Relaxed structures: Te

A uniaxial stress strained pure Te along [0001]. Positive strain is tensile. The atoms and the rest of the lattice relaxed, so that the only stress is the imposed one.

Te (P3221), relaxed in PBE+D3(BJ) (our DFT code):
{"group": "P3_221", "cell": {"a": 4.315, "c": 5.973}, "sites": [["Te", "3a", 0, 0.2848, "1/3"]]}

Te (P3221), relaxed in r2SCAN+rVV10 (our DFT code):
{"group": "P3_221", "cell": {"a": 4.466, "c": 5.95}, "sites": [["Te", "3a", 0, 0.2647, "1/3"]]}

Te (P3221), +1.2% uniaxial strain along [0001], relaxed in PBE+D3(BJ) (our DFT code):
{"group": "P3_221", "cell": {"a": 4.29, "c": 6.045}, "sites": [["Te", "3a", 0, 0.2841, "1/3"]]}

Te (P3221), +1.2% uniaxial strain along [0001], relaxed in r2SCAN+rVV10 (our DFT code):
{"group": "P3_221", "cell": {"a": 4.437, "c": 6.021}, "sites": [["Te", "3a", 0, 0.2645, "1/3"]]}

Te (P3221), +2.4% uniaxial strain along [0001], relaxed in PBE+D3(BJ) (our DFT code):
{"group": "P3_221", "cell": {"a": 4.266, "c": 6.116}, "sites": [["Te", "3a", 0, 0.2833, "1/3"]]}

Te (P3221), +2.4% uniaxial strain along [0001], relaxed in r2SCAN+rVV10 (our DFT code):
{"group": "P3_221", "cell": {"a": 4.409, "c": 6.093}, "sites": [["Te", "3a", 0, 0.264, "1/3"]]}

Te (P3221), +3.6% uniaxial strain along [0001], relaxed in PBE+D3(BJ) (our DFT code):
{"group": "P3_221", "cell": {"a": 4.244, "c": 6.188}, "sites": [["Te", "3a", 0, 0.2824, "1/3"]]}

Te (P3221), +3.6% uniaxial strain along [0001], relaxed in LDA (VASP):
{"group": "P3_221", "cell": {"a": 4.209, "c": 6.157}, "sites": [["Te", "3a", 0, 0.2853, "1/3"]]}

Te (P3221), +3.6% uniaxial strain along [0001], relaxed in r2SCAN+rVV10 (our DFT code):
{"group": "P3_221", "cell": {"a": 4.384, "c": 6.164}, "sites": [["Te", "3a", 0, 0.2635, "1/3"]]}

Te (P3221), +3.6% uniaxial strain along [0001], other dimensions held, relaxed in PBE+D3(BJ) (our DFT code):
{"group": "P3_221", "cell": {"a": 4.315, "c": 6.188}, "sites": [["Te", "3a", 0, 0.2766, "1/3"]]}

Te (P3221), +3.6% uniaxial strain along [0001], other dimensions held, relaxed in r2SCAN+rVV10 (our DFT code):
{"group": "P3_221", "cell": {"a": 4.466, "c": 6.164}, "sites": [["Te", "3a", 0, 0.2566, "1/3"]]}
